Relaxed structures: Ba2SrZr3O9

In Ba2SrZr3O9, every Ba atom was replaced by Ca or Pb. Each began in the structure of Ba2SrZr3O9, and the atoms and the lattice relaxed within its symmetry.

Pb2SrZr3O9 (P4/mmm), held on the lattice of Ba2SrZr3O9, relaxed in PBE:
{"group": "P4/mmm", "cell": {"a": 4.209, "c": 12.626}, "sites": [["O", "1b", 0, 0, 0.5], ["O", "2f", 0, 0.5, 0], ["O", "2g", 0, 0, 0.1669], ["O", "4i", 0, 0.5, 0.3377], ["Pb", "2h", 0.5, 0.5, 0.1671], ["Sr", "1d", 0.5, 0.5, 0.5], ["Zr", "1a", 0, 0, 0], ["Zr", "2g", 0, 0, 0.3343]]}
